Relaxed structures: PdCoGaAl

Hydrostatic pressure was applied to PdCoGaAl. The atoms and the lattice relaxed at each pressure.

PdCoGaAl (P4mm), at 2 GPa, spin-polarized, relaxed in PBEsol (VASP):
{"group": "P4mm", "cell": {"a": 2.869, "c": 6.148}, "sites": [["Al", "1b", 0.5, 0.5, 0.7725], ["Co", "1a", 0, 0, 0.9999], ["Ga", "1b", 0.5, 0.5, 0.2242], ["Pd", "1a", 0, 0, 0.5034]]}

PdCoGaAl (P4mm), at 4 GPa, spin-polarized, relaxed in PBEsol (VASP):
{"group": "P4mm", "cell": {"a": 2.858, "c": 6.13}, "sites": [["Al", "1b", 0.5, 0.5, 0.7726], ["Co", "1a", 0, 0, 0.9997], ["Ga", "1b", 0.5, 0.5, 0.2243], ["Pd", "1a", 0, 0, 0.5034]]}

PdCoGaAl (P4mm), at 6 GPa, spin-polarized, relaxed in PBEsol (VASP):
{"group": "P4mm", "cell": {"a": 2.848, "c": 6.113}, "sites": [["Al", "1b", 0.5, 0.5, 0.7726], ["Co", "1a", 0, 0, 0.9996], ["Ga", "1b", 0.5, 0.5, 0.2245], ["Pd", "1a", 0, 0, 0.5033]]}

PdCoGaAl (P4mm), at 8 GPa, spin-polarized, relaxed in PBEsol (VASP):
{"group": "P4mm", "cell": {"a": 2.839, "c": 6.096}, "sites": [["Al", "1b", 0.5, 0.5, 0.7726], ["Co", "1a", 0, 0, 0.9995], ["Ga", "1b", 0.5, 0.5, 0.2245], ["Pd", "1a", 0, 0, 0.5033]]}
